Relaxed structures: CaPdGa2Ge

In CaPdGa2Ge, every Ga atom was replaced by Al or Si. Each began in the structure of CaPdGa2Ge, and the atoms and the lattice relaxed within its symmetry.

CaPdGa2Ge (I4mm), relaxed in GAM (VASP):
{"group": "I4mm", "cell": {"a": 4.083, "c": 12.052}, "sites": [["Ca", "2a", 0, 0, 0.004], ["Ga", "4b", 0, 0.5, 0.2495], ["Ge", "2a", 0, 0, 0.3954], ["Pd", "2a", 0, 0, 0.6099]]}

CaPdGa2Ge (I4mm), relaxed in r2SCAN+rVV10+SOC (our DFT code):
{"group": "I4mm", "cell": {"a": 4.072, "c": 11.352}, "sites": [["Ca", "2a", 0, 0, 0.9985], ["Ga", "4b", 0, 0.5, 0.2476], ["Ge", "2a", 0, 0, 0.3973], ["Pd", "2a", 0, 0, 0.6172]]}

CaPdGa2Ge (I4mm), relaxed in HSE06 (our DFT code):
{"group": "I4mm", "cell": {"a": 4.09, "c": 11.482}, "sites": [["Ca", "2a", 0, 0, 0.9997], ["Ga", "4b", 0, 0.5, 0.2476], ["Ge", "2a", 0, 0, 0.3971], ["Pd", "2a", 0, 0, 0.6161]]}

CaPdGa2Ge (I4mm), relaxed in HISS (our DFT code):
{"group": "I4mm", "cell": {"a": 4.061, "c": 11.503}, "sites": [["Ca", "2a", 0, 0, 0.0006], ["Ga", "4b", 0, 0.5, 0.2483], ["Ge", "2a", 0, 0, 0.3959], ["Pd", "2a", 0, 0, 0.6152]]}

CaPdGa2Ge (I4mm), relaxed in optB88-vdW (CP2K):
{"group": "I4mm", "cell": {"a": 4.196, "c": 11.415}, "sites": [["Ca", "2a", 0, 0, 0.9991], ["Ga", "4b", 0, 0.5, 0.2463], ["Ge", "2a", 0, 0, 0.3981], ["Pd", "2a", 0, 0, 0.6184]]}

CaPdAl2Ge (I4mm), relaxed in PBEsol (our DFT code):
{"group": "I4mm", "cell": {"a": 4.056, "c": 11.364}, "sites": [["Al", "4b", 0, 0.5, 0.2471], ["Ca", "2a", 0, 0, 0.996], ["Ge", "2a", 0, 0, 0.3977], ["Pd", "2a", 0, 0, 0.6203]]}

CaPdAl2Ge (I4mm), relaxed in GAM (VASP):
{"group": "I4mm", "cell": {"a": 3.989, "c": 11.925}, "sites": [["Al", "4b", 0, 0.5, 0.2491], ["Ca", "2a", 0, 0, 0.0054], ["Ge", "2a", 0, 0, 0.3952], ["Pd", "2a", 0, 0, 0.6095]]}

CaPdAl2Ge (I4mm), relaxed in r2SCAN+rVV10+SOC (our DFT code):
{"group": "I4mm", "cell": {"a": 4.059, "c": 11.41}, "sites": [["Al", "4b", 0, 0.5, 0.2473], ["Ca", "2a", 0, 0, 0.9968], ["Ge", "2a", 0, 0, 0.3963], ["Pd", "2a", 0, 0, 0.6207]]}

CaPdAl2Ge (I4mm), relaxed in HSE06 (our DFT code):
{"group": "I4mm", "cell": {"a": 4.066, "c": 11.503}, "sites": [["Al", "4b", 0, 0.5, 0.2475], ["Ca", "2a", 0, 0, 0.9971], ["Ge", "2a", 0, 0, 0.396], ["Pd", "2a", 0, 0, 0.6203]]}

CaPdAl2Ge (I4mm), relaxed in HISS (our DFT code):
{"group": "I4mm", "cell": {"a": 4.05, "c": 11.519}, "sites": [["Al", "4b", 0, 0.5, 0.248], ["Ca", "2a", 0, 0, 0.9975], ["Ge", "2a", 0, 0, 0.3951], ["Pd", "2a", 0, 0, 0.6197]]}

CaPdAl2Ge (I4mm), relaxed in optB88-vdW (CP2K):
{"group": "I4mm", "cell": {"a": 4.101, "c": 11.578}, "sites": [["Al", "4b", 0, 0.5, 0.2465], ["Ca", "2a", 0, 0, 0.9983], ["Ge", "2a", 0, 0, 0.3956], ["Pd", "2a", 0, 0, 0.6213]]}

CaPdSi2Ge (I4mm), relaxed in PBEsol (our DFT code):
{"group": "I4mm", "cell": {"a": 4.235, "c": 10.068}, "sites": [["Ca", "2a", 0, 0, 0.9884], ["Ge", "2a", 0, 0, 0.392], ["Pd", "2a", 0, 0, 0.6357], ["Si", "4b", 0, 0.5, 0.2461]]}

CaPdSi2Ge (I4mm), relaxed in GAM (VASP) (doubtful: it relaxed to a cell whose proportions differ from the given one's by over 8%):
{"group": "I4mm", "cell": {"a": 4.055, "c": 10.83}, "sites": [["Ca", "2a", 0, 0, 0.9934], ["Ge", "2a", 0, 0, 0.3895], ["Pd", "2a", 0, 0, 0.625], ["Si", "4b", 0, 0.5, 0.2502]]}

CaPdSi2Ge (I4mm), relaxed in r2SCAN+rVV10+SOC (our DFT code):
{"group": "I4mm", "cell": {"a": 4.24, "c": 10.115}, "sites": [["Ca", "2a", 0, 0, 0.9889], ["Ge", "2a", 0, 0, 0.3914], ["Pd", "2a", 0, 0, 0.6356], ["Si", "4b", 0, 0.5, 0.2462]]}

CaPdSi2Ge (I4mm), relaxed in HSE06 (our DFT code):
{"group": "I4mm", "cell": {"a": 4.231, "c": 10.245}, "sites": [["Ca", "2a", 0, 0, 0.99], ["Ge", "2a", 0, 0, 0.3919], ["Pd", "2a", 0, 0, 0.6343], ["Si", "4b", 0, 0.5, 0.246]]}

CaPdSi2Ge (I4mm), relaxed in HISS (our DFT code):
{"group": "I4mm", "cell": {"a": 4.203, "c": 10.283}, "sites": [["Ca", "2a", 0, 0, 0.9904], ["Ge", "2a", 0, 0, 0.3915], ["Pd", "2a", 0, 0, 0.6334], ["Si", "4b", 0, 0.5, 0.2465]]}

CaPdSi2Ge (I4mm), relaxed in optB88-vdW (CP2K):
{"group": "I4mm", "cell": {"a": 4.338, "c": 10.159}, "sites": [["Ca", "2a", 0, 0, 0.9899], ["Ge", "2a", 0, 0, 0.3902], ["Pd", "2a", 0, 0, 0.637], ["Si", "4b", 0, 0.5, 0.2456]]}

CaPdSi2Ge (I4mm), held on the lattice of CaPdGa2Ge, relaxed in r2SCAN (our DFT code):
{"group": "I4mm", "cell": {"a": 4.102, "c": 11.343}, "sites": [["Ca", "2a", 0, 0, 0.9988], ["Ge", "2a", 0, 0, 0.3899], ["Pd", "2a", 0, 0, 0.6273], ["Si", "4b", 0, 0.5, 0.2462]]}

CaPdSi2Ge (I4mm), held on the lattice of CaPdGa2Ge, relaxed in PBEsol (our DFT code):
{"group": "I4mm", "cell": {"a": 4.103, "c": 11.186}, "sites": [["Ca", "2a", 0, 0, 0.9976], ["Ge", "2a", 0, 0, 0.3922], ["Pd", "2a", 0, 0, 0.6265], ["Si", "4b", 0, 0.5, 0.246]]}

CaPdSi2Ge (I4mm), held on the lattice of CaPdGa2Ge, relaxed in GAM (VASP):
{"group": "I4mm", "cell": {"a": 4.084, "c": 12.047}, "sites": [["Ca", "2a", 0, 0, 0.0071], ["Ge", "2a", 0, 0, 0.376], ["Pd", "2a", 0, 0, 0.6306], ["Si", "4b", 0, 0.5, 0.2473]]}

CaPdSi2Ge (I4mm), held on the lattice of CaPdGa2Ge, relaxed in r2SCAN+rVV10+SOC (our DFT code):
{"group": "I4mm", "cell": {"a": 4.072, "c": 11.351}, "sites": [["Ca", "2a", 0, 0, 0.9992], ["Ge", "2a", 0, 0, 0.3904], ["Pd", "2a", 0, 0, 0.6259], ["Si", "4b", 0, 0.5, 0.2464]]}

CaPdSi2Ge (I4mm), held on the lattice of CaPdGa2Ge, relaxed in HSE06 (our DFT code):
{"group": "I4mm", "cell": {"a": 4.09, "c": 11.481}, "sites": [["Ca", "2a", 0, 0, 0.001], ["Ge", "2a", 0, 0, 0.3884], ["Pd", "2a", 0, 0, 0.626], ["Si", "4b", 0, 0.5, 0.2464]]}

CaPdSi2Ge (I4mm), held on the lattice of CaPdGa2Ge, relaxed in HISS (our DFT code):
{"group": "I4mm", "cell": {"a": 4.059, "c": 11.509}, "sites": [["Ca", "2a", 0, 0, 0.0019], ["Ge", "2a", 0, 0, 0.3872], ["Pd", "2a", 0, 0, 0.6254], ["Si", "4b", 0, 0.5, 0.2469]]}

CaPdSi2Ge (I4mm), held on the lattice of CaPdGa2Ge, relaxed in optB88-vdW (CP2K):
{"group": "I4mm", "cell": {"a": 4.196, "c": 11.415}, "sites": [["Ca", "2a", 0, 0, 0.0019], ["Ge", "2a", 0, 0, 0.3902], ["Pd", "2a", 0, 0, 0.6266], ["Si", "4b", 0, 0.5, 0.2448]]}
